Crystal record: InGaAl2S6 (P-3m1)

InGaAl2S6 was built from InGaAl2O6 (P-3m1; itself made from ScInO3 by substitution) by replacing O by S.

Structure relaxed by PBEsol in the program VASP. Also run on that structure: the hybrid PBE0@PBE (GPAW). Relaxed separately: the machine-learned potential MACE-MPA-0.

Computing times, on virtual CPUs of a shared server
Method | k-points | One run
PBEsol (VASP) | 9×9×2 | not given
SCAN (VASP) | 9×9×2 | not given
PBE0@PBE (GPAW) | 5×5×1 | 73 s on 4 CPUs
MACE-MPA-0 | n/a | under 1 s on 1 CPU
One run is the wall time to compute the 10-atom cell from scratch, at fixed geometry with those k-points, plus any analysis of its bands, orbitals and charges, which differs between methods.

A machine-learned potential finds that this structure, once disturbed, distorts and gains at least 97 meV per atom. The PBE0@PBE k-mesh misses a band edge, which was reached by a step of 0.20 eV along the PBEsol bands. The formation energy's elemental references include the S8 molecule.

{"space_group": "P-3m1 (No. 164)", "abc_angstrom": [3.879, 3.879, 15.051], "angles": [90, 90, 120], "sites": [["S", "2c", 0, 0, 0.2531], ["S", "2d", 0.3333, 0.6667, 0.092], ["S", "2d", 0.3333, 0.6667, 0.4181], ["Al", "2d", 0.3333, 0.6667, 0.2557], ["Ga", "1b", 0, 0, 0.5], ["In", "1a", 0, 0, 0]]}

At 0 K, local-orbital PBEsol in the program CP2K finds it unstable, with imaginary vibration at the zone centre (down to 91i cm⁻¹).

Band gap (eV): PBEsol gives 0.88, PBE0@PBE gives 2.45
Formation energy (eV/atom): PBEsol gives −0.724, MACE-MPA-0 gives −0.699
Volume per atom (Å³): PBEsol gives 19.61, MACE-MPA-0 gives 20.13
Bulk modulus (GPa): MACE-MPA-0 gives 87

In PBEsol the gap is indirect; the valence edge is mainly S p; the conduction edge is mainly Ga s and S p.